Relaxed structures: BaSc2ZrO6

In BaSc2ZrO6, every Ba atom was replaced by Ca, Sr or Pb. Each began in the structure of BaSc2ZrO6, and the atoms and the lattice relaxed within its symmetry.

SrSc2ZrO6 (I-42m), held on the lattice of BaSc2ZrO6, relaxed in PBEsol (VASP):
{"group": "I-42m", "cell": {"a": 5.593, "c": 8.154}, "sites": [["O", "4c", 0, 0.5, 0], ["O", "8i", 0.1661, 0.1661, 0.7988], ["Sc", "4d", 0, 0.5, 0.25], ["Sr", "2b", 0, 0, 0.5], ["Zr", "2a", 0, 0, 0]]}
